Relaxed structures: HfMo3V2N6

In HfMo3V2N6, every Hf atom was replaced by Ti or Zr. Each began in the structure of HfMo3V2N6, and the atoms and the lattice relaxed within its symmetry.

HfMo3V2N6 (P3m1), relaxed in vdW-DF2 (VASP):
{"group": "P3m1", "cell": {"a": 2.939, "c": 17.042}, "sites": [["Hf", "1a", 0, 0, 0.1723], ["Mo", "1a", 0, 0, 0.5018], ["Mo", "1a", 0, 0, 0.8265], ["Mo", "1a", 0, 0, 0.9969], ["N", "1b", "1/3", "2/3", 0.2642], ["N", "1b", "1/3", "2/3", 0.588], ["N", "1b", "1/3", "2/3", 0.9103], ["N", "1c", "2/3", "1/3", 0.0822], ["N", "1c", "2/3", "1/3", 0.4152], ["N", "1c", "2/3", "1/3", 0.7387], ["V", "1a", 0, 0, 0.3397], ["V", "1a", 0, 0, 0.6642]]}

TiMo3V2N6 (P3m1), relaxed in PBEsol (Quantum ESPRESSO):
{"group": "P3m1", "cell": {"a": 2.799, "c": 16.39}, "sites": [["Mo", "1a", 0, 0, 0.0029], ["Mo", "1a", 0, 0, 0.4987], ["Mo", "1a", 0, 0, 0.8295], ["N", "1b", "1/3", "2/3", 0.2558], ["N", "1b", "1/3", "2/3", 0.5862], ["N", "1b", "1/3", "2/3", 0.9154], ["N", "1c", "2/3", "1/3", 0.0899], ["N", "1c", "2/3", "1/3", 0.4116], ["N", "1c", "2/3", "1/3", 0.7413], ["Ti", "1a", 0, 0, 0.1716], ["V", "1a", 0, 0, 0.333], ["V", "1a", 0, 0, 0.6642]]}

TiMo3V2N6 (P3m1), relaxed in vdW-DF2 (VASP):
{"group": "P3m1", "cell": {"a": 2.904, "c": 16.787}, "sites": [["Mo", "1a", 0, 0, 0.0037], ["Mo", "1a", 0, 0, 0.4982], ["Mo", "1a", 0, 0, 0.8295], ["N", "1b", "1/3", "2/3", 0.2551], ["N", "1b", "1/3", "2/3", 0.5864], ["N", "1b", "1/3", "2/3", 0.9158], ["N", "1c", "2/3", "1/3", 0.0926], ["N", "1c", "2/3", "1/3", 0.4098], ["N", "1c", "2/3", "1/3", 0.7401], ["Ti", "1a", 0, 0, 0.1721], ["V", "1a", 0, 0, 0.3327], ["V", "1a", 0, 0, 0.664]]}

ZrMo3V2N6 (P3m1), relaxed in PBEsol (Quantum ESPRESSO):
{"group": "P3m1", "cell": {"a": 2.83, "c": 16.708}, "sites": [["Mo", "1a", 0, 0, 0.5029], ["Mo", "1a", 0, 0, 0.826], ["Mo", "1a", 0, 0, 0.9952], ["N", "1b", "1/3", "2/3", 0.268], ["N", "1b", "1/3", "2/3", 0.5882], ["N", "1b", "1/3", "2/3", 0.9086], ["N", "1c", "2/3", "1/3", 0.0763], ["N", "1c", "2/3", "1/3", 0.4183], ["N", "1c", "2/3", "1/3", 0.7395], ["V", "1a", 0, 0, 0.3408], ["V", "1a", 0, 0, 0.6644], ["Zr", "1a", 0, 0, 0.1718]]}

ZrMo3V2N6 (P3m1), relaxed in vdW-DF2 (VASP):
{"group": "P3m1", "cell": {"a": 2.939, "c": 17.123}, "sites": [["Mo", "1a", 0, 0, 0.5026], ["Mo", "1a", 0, 0, 0.826], ["Mo", "1a", 0, 0, 0.9958], ["N", "1b", "1/3", "2/3", 0.268], ["N", "1b", "1/3", "2/3", 0.5886], ["N", "1b", "1/3", "2/3", 0.9087], ["N", "1c", "2/3", "1/3", 0.0777], ["N", "1c", "2/3", "1/3", 0.417], ["N", "1c", "2/3", "1/3", 0.7383], ["V", "1a", 0, 0, 0.3407], ["V", "1a", 0, 0, 0.6643], ["Zr", "1a", 0, 0, 0.1723]]}
